Relaxed structures: Na2MgHgF6

In Na2MgHgF6, every Na atom was replaced by Li or Ag. Each began in the structure of Na2MgHgF6, and the atoms and the lattice relaxed within its symmetry.

Na2MgHgF6 (R3), relaxed in SCAN+rVV10 (VASP):
{"group": "R3", "cell": {"a": 5.581, "c": 14.344}, "sites": [["F", "9b", 0.0045, 0.2768, 0.3827], ["F", "9b", 0.0472, 0.7053, 0.8924], ["Hg", "3a", 0, 0, 0.7835], ["Mg", "3a", 0, 0, 0.2926], ["Na", "3a", 0, 0, 0.5062], ["Na", "3a", 0, 0, 0.9979]]}

Na2MgHgF6 (R3), relaxed in r2SCAN+SOC (our DFT code):
{"group": "R3", "cell": {"a": 5.618, "c": 14.519}, "sites": [["F", "9b", 0.0081, 0.6245, 0.4413], ["F", "9b", 0.0633, 0.3855, 0.2843], ["Hg", "3a", 0, 0, 0.2152], ["Mg", "3a", 0, 0, 0.7072], ["Na", "3a", 0, 0, 0.0014], ["Na", "3a", 0, 0, 0.4938]]}

Na2MgHgF6 (R3), relaxed in rev-vdW-DF2 (CP2K):
{"group": "R3", "cell": {"a": 5.762, "c": 14.467}, "sites": [["F", "9b", 0.0081, 0.6266, 0.4429], ["F", "9b", 0.0659, 0.3857, 0.2851], ["Hg", "3a", 0, 0, 0.216], ["Mg", "3a", 0, 0, 0.7107], ["Na", "3a", 0, 0, 0.4915], ["Na", "3a", 0, 0, 0.9924]]}

Li2MgHgF6 (R3), relaxed in PBEsol (our DFT code):
{"group": "R3", "cell": {"a": 5.247, "c": 14.12}, "sites": [["F", "9b", 0.0076, 0.6687, 0.5618], ["F", "9b", 0.0736, 0.3556, 0.0533], ["Hg", "3a", 0, 0, 0.7767], ["Li", "3a", 0, 0, 0.5028], ["Li", "3a", 0, 0, 0.9896], ["Mg", "3a", 0, 0, 0.2913]]}

Li2MgHgF6 (R3), relaxed in SCAN+rVV10 (VASP):
{"group": "R3", "cell": {"a": 5.188, "c": 13.826}, "sites": [["F", "9b", 0.0032, 0.6602, 0.77], ["F", "9b", 0.02, 0.4167, 0.278], ["Hg", "3a", 0, 0, 0.2286], ["Li", "3a", 0, 0, 0.0136], ["Li", "3a", 0, 0, 0.4992], ["Mg", "3a", 0, 0, 0.709]]}

Li2MgHgF6 (R3), relaxed in r2SCAN+SOC (our DFT code):
{"group": "R3", "cell": {"a": 5.227, "c": 14.019}, "sites": [["F", "9b", 0.0083, 0.6701, 0.5624], ["F", "9b", 0.0774, 0.3545, 0.0542], ["Hg", "3a", 0, 0, 0.774], ["Li", "3a", 0, 0, 0.5024], ["Li", "3a", 0, 0, 0.9884], ["Mg", "3a", 0, 0, 0.2914]]}

Li2MgHgF6 (R3), relaxed in rev-vdW-DF2 (CP2K):
{"group": "R3", "cell": {"a": 5.338, "c": 14.056}, "sites": [["F", "9b", 0.0125, 0.6746, 0.5629], ["F", "9b", 0.0791, 0.3564, 0.0551], ["Hg", "3a", 0, 0, 0.7724], ["Li", "3a", 0, 0, 0.5019], ["Li", "3a", 0, 0, 0.9907], ["Mg", "3a", 0, 0, 0.2868]]}

Ag2MgHgF6 (R-3), relaxed in PBEsol (our DFT code) (doubtful: two programs disagree under PBEsol):
{"group": "R-3", "cell": {"a": 5.928, "c": 13.366}, "sites": [["Ag", "6c", 0, 0, 0.2535], ["F", "18f", 0.0373, 0.4085, 0.7495], ["Hg", "3b", 0, 0, 0.5], ["Mg", "3a", 0, 0, 0]]}

Ag2MgHgF6 (R-3), relaxed in SCAN+rVV10 (VASP):
{"group": "R-3", "cell": {"a": 5.927, "c": 13.051}, "sites": [["Ag", "6c", 0, 0, 0.2548], ["F", "18f", 0.0369, 0.2917, 0.0836], ["Hg", "3b", 0, 0, 0.5], ["Mg", "3a", 0, 0, 0]]}

Ag2MgHgF6 (R-3), relaxed in r2SCAN+SOC (our DFT code):
{"group": "R-3", "cell": {"a": 5.925, "c": 13.454}, "sites": [["Ag", "6c", 0, 0, 0.2503], ["F", "18f", 0.0377, 0.4141, 0.7492], ["Hg", "3b", 0, 0, 0.5], ["Mg", "3a", 0, 0, 0]]}

Ag2MgHgF6 (R3), held on the lattice of Na2MgHgF6, relaxed in r2SCAN (our DFT code):
{"group": "R3", "cell": {"a": 5.618, "c": 14.533}, "sites": [["Ag", "3a", 0, 0, 0.0256], ["Ag", "3a", 0, 0, 0.5269], ["F", "9b", 0.035, 0.4207, 0.0391], ["F", "9b", 0.081, 0.7259, 0.8846], ["Hg", "3a", 0, 0, 0.7904], ["Mg", "3a", 0, 0, 0.2914]]}

Ag2MgHgF6 (R3), held on the lattice of Na2MgHgF6, relaxed in PBEsol (our DFT code):
{"group": "R3", "cell": {"a": 5.641, "c": 14.599}, "sites": [["Ag", "3a", 0, 0, 0.4768], ["Ag", "3a", 0, 0, 0.9817], ["F", "9b", 0.0209, 0.6118, 0.4477], ["F", "9b", 0.0825, 0.3691, 0.2921], ["Hg", "3a", 0, 0, 0.209], ["Mg", "3a", 0, 0, 0.7076]]}

Ag2MgHgF6 (R3), held on the lattice of Na2MgHgF6, relaxed in SCAN+rVV10 (VASP):
{"group": "R3", "cell": {"a": 5.582, "c": 14.319}, "sites": [["Ag", "3a", 0, 0, 0.4698], ["Ag", "3a", 0, 0, 0.9701], ["F", "9b", 0.0252, 0.6105, 0.45], ["F", "9b", 0.0866, 0.3704, 0.295], ["Hg", "3a", 0, 0, 0.2102], ["Mg", "3a", 0, 0, 0.7091]]}

Ag2MgHgF6 (R3), held on the lattice of Na2MgHgF6, relaxed in r2SCAN+SOC (our DFT code):
{"group": "R3", "cell": {"a": 5.618, "c": 14.519}, "sites": [["Ag", "3a", 0, 0, 0.0258], ["Ag", "3a", 0, 0, 0.5272], ["F", "9b", 0.035, 0.4206, 0.0391], ["F", "9b", 0.0811, 0.726, 0.8845], ["Hg", "3a", 0, 0, 0.7903], ["Mg", "3a", 0, 0, 0.2914]]}

Ag2MgHgF6 (R3), held on the lattice of Na2MgHgF6, relaxed in rev-vdW-DF2 (CP2K):
{"group": "R3", "cell": {"a": 5.769, "c": 14.414}, "sites": [["Ag", "3a", 0, 0, 0.4655], ["Ag", "3a", 0, 0, 0.9659], ["F", "9b", 0.0265, 0.6155, 0.4529], ["F", "9b", 0.0817, 0.3712, 0.2942], ["Hg", "3a", 0, 0, 0.2114], ["Mg", "3a", 0, 0, 0.7104]]}
